Relaxed structures: In6GaAlN8

One point defect at a time was put into In6GaAlN8: N vacancy (site 1 of 4); N vacancy (site 3 of 4); In vacancy (site 2 of 2). The perfect cell has 32 atoms. Its lattice was held, and the atoms relaxed.

In6GaAlN8 (P3m1), relaxed in PBEsol (VASP):
{"group": "P3m1", "cell": {"a": 6.866, "c": 5.568}, "sites": [["Al", "1c", "2/3", "1/3", 0.0002], ["Ga", "1a", 0, 0, 0.501], ["In", "3d", 0.1643, 0.3287, 0.0023], ["In", "3d", 0.5038, 0.0075, 0.5011], ["N", "1a", 0, 0, 0.1531], ["N", "1c", "2/3", "1/3", 0.6612], ["N", "3d", 0.1567, 0.3135, 0.6133], ["N", "3d", 0.5137, 0.0274, 0.1115]]}

A neutral N vacancy (site 1 of 4) in In6GaAlN8 (P3m1), 32-atom cell, relaxed in PBEsol (VASP):
31
Lattice="6.8663 0 0 -3.4331 5.9464 0 0 0 11.1368" pbc="T T T"
Al 3.411 1.995 0.008
N 3.378 2.014 1.909
N -0.017 1.872 2.158
N -1.843 5.028 2.157
N 1.803 5.025 2.158
Ga 6.847 0.011 2.79
In 3.41 0.058 2.756
In 5.088 2.964 2.756
In 1.71 2.977 2.861
N 6.827 0.023 4.736
N 3.42 0.148 4.93
N 5.015 2.911 4.93
In 0.109 2.043 5.498
In 1.718 4.831 5.498
In -1.768 4.985 5.569
Al 3.702 1.827 5.65
N 3.442 1.977 7.462
N 0.009 1.867 7.678
N -1.817 5.013 7.725
N 1.821 5.005 7.678
Ga 6.863 0.002 8.318
In 3.439 0.021 8.365
In 1.749 2.954 8.351
In 5.134 2.957 8.365
N 6.85 0.009 10.261
N 3.423 0.173 10.53
N 1.847 2.898 10.509
N 4.995 2.895 10.53
In -0.006 1.956 11.127
In -1.76 4.98 11.123
In 1.736 4.974 11.127

A neutral N vacancy (site 3 of 4) in In6GaAlN8 (P3m1), 32-atom cell, spin-polarized, relaxed in PBEsol (VASP):
{"group": "P3m1", "cell": {"a": 6.866, "c": 11.137}, "sites": [["Al", "1a", 0, 0, 0.5016], ["Al", "1a", 0, 0, 0.9802], ["Ga", "1b", "1/3", "2/3", 0.2505], ["Ga", "1b", "1/3", "2/3", 0.7497], ["In", "3d", 0.0043, 0.5022, 0.4978], ["In", "3d", 0.0066, 0.5033, 0.0015], ["In", "3d", 0.3077, 0.1539, 0.2493], ["In", "3d", 0.3292, 0.1646, 0.7475], ["N", "1a", 0, 0, 0.6719], ["N", "1b", "1/3", "2/3", 0.4238], ["N", "1b", "1/3", "2/3", 0.924], ["N", "3d", 0.0178, 0.5089, 0.1954], ["N", "3d", 0.021, 0.5105, 0.6934], ["N", "3d", 0.3049, 0.1525, 0.4455], ["N", "3d", 0.3072, 0.1536, 0.946]]}

A neutral In vacancy (site 2 of 2) in In6GaAlN8 (P3m1), 32-atom cell, spin-polarized, relaxed in PBEsol (VASP):
31
Lattice="6.8663 0 0 -3.4331 5.9464 0 0 0 11.1368" pbc="T T T"
N 3.433 1.993 1.873
N 0 1.859 2.135
N -1.808 5.006 2.135
N 1.808 5.006 2.135
Ga 3.433 5.937 2.74
In 3.433 0.054 2.758
In 1.745 2.94 2.804
In 5.121 2.94 2.804
N 3.433 5.857 4.655
N 3.433 0.194 4.93
N 2.022 3.024 4.908
N 4.844 3.024 4.908
Al 3.433 1.983 5.579
In -1.723 5.03 5.567
In 1.723 5.03 5.567
N 3.433 1.949 7.458
N -1.81 5.005 7.725
N 1.81 5.005 7.725
N 0 1.826 7.994
In 1.768 2.946 8.312
In 5.098 2.946 8.312
In 3.433 0.032 8.369
Ga 3.433 5.88 8.358
N 3.433 5.916 10.297
N 3.433 0.154 10.52
N 1.862 2.882 10.497
N 5.005 2.882 10.497
In 0 1.945 11.102
Al 3.433 1.976 11.132
In -1.729 4.948 11.125
In 1.729 4.948 11.125
